Relaxed structures: YCoGa5

In YCoGa5, one Co atom in 4 was replaced by Mn, Fe or Ni. All runs used one cell of 28 atoms, in which the atoms and the lattice relaxed.

Mn substituting for Co in YCoGa5 (P4/mmm), 1 in 4, spin-polarized, relaxed in PBE (GPAW):
{"group": "I4/mmm", "cell": {"a": 8.477, "c": 13.733}, "sites": [["Co", "2b", 0, 0, 0.5], ["Co", "4c", 0, 0.5, 0], ["Ga", "8f", 0.25, 0.25, 0.25], ["Ga", "16n", 0, 0.2502, 0.095], ["Ga", "16n", 0, 0.2511, 0.4055], ["Mn", "2a", 0, 0, 0], ["Y", "4d", 0, 0.5, 0.25], ["Y", "4e", 0, 0, 0.2515]]}
